Relaxed structures: GaAl2Sb3

A uniaxial stress strained GaAl2Sb3 along [0001]. Positive strain is tensile. Indices refer to the conventional cell of the ordered crystal (P3m1). On the cubic axes of the simpler crystal in which Al and Ga aren't told apart, [0001] is of the type <111>. The atoms and the rest of the lattice relaxed, so that the only stress is the imposed one.

GaAl2Sb3 (P3m1), -2.4% uniaxial strain along [0001], relaxed in PBE (VASP):
{"group": "P3m1", "cell": {"a": 4.428, "c": 10.508}, "sites": [["Al", "1a", 0, 0, 0.0016], ["Al", "1c", "2/3", "1/3", 0.3354], ["Ga", "1b", "1/3", "2/3", 0.668], ["Sb", "1a", 0, 0, 0.7483], ["Sb", "1b", "1/3", "2/3", 0.4151], ["Sb", "1c", "2/3", "1/3", 0.0816]]}

GaAl2Sb3 (P3m1), -1.2% uniaxial strain along [0001], relaxed in PBE (VASP):
{"group": "P3m1", "cell": {"a": 4.416, "c": 10.637}, "sites": [["Al", "1a", 0, 0, 0.0007], ["Al", "1c", "2/3", "1/3", 0.3347], ["Ga", "1b", "1/3", "2/3", 0.6672], ["Sb", "1a", 0, 0, 0.749], ["Sb", "1b", "1/3", "2/3", 0.4159], ["Sb", "1c", "2/3", "1/3", 0.0824]]}

GaAl2Sb3 (P3m1), +1.2% uniaxial strain along [0001], relaxed in PBE (VASP):
{"group": "P3m1", "cell": {"a": 4.396, "c": 10.895}, "sites": [["Al", "1a", 0, 0, 0.9992], ["Al", "1c", "2/3", "1/3", 0.3333], ["Ga", "1b", "1/3", "2/3", 0.666], ["Sb", "1a", 0, 0, 0.7502], ["Sb", "1b", "1/3", "2/3", 0.4174], ["Sb", "1c", "2/3", "1/3", 0.0838]]}

GaAl2Sb3 (P3m1), +2.4% uniaxial strain along [0001], relaxed in PBE (VASP):
{"group": "P3m1", "cell": {"a": 4.387, "c": 11.024}, "sites": [["Al", "1a", 0, 0, 0.9986], ["Al", "1c", "2/3", "1/3", 0.3327], ["Ga", "1b", "1/3", "2/3", 0.6655], ["Sb", "1a", 0, 0, 0.7508], ["Sb", "1b", "1/3", "2/3", 0.418], ["Sb", "1c", "2/3", "1/3", 0.0844]]}

GaAl2Sb3 (P3m1), +2.4% uniaxial strain along [0001], other dimensions held, relaxed in PBE (VASP):
{"group": "P3m1", "cell": {"a": 4.406, "c": 11.024}, "sites": [["Al", "1a", 0, 0, 0.9989], ["Al", "1c", "2/3", "1/3", 0.3329], ["Ga", "1b", "1/3", "2/3", 0.6657], ["Sb", "1a", 0, 0, 0.7506], ["Sb", "1b", "1/3", "2/3", 0.4177], ["Sb", "1c", "2/3", "1/3", 0.0842]]}
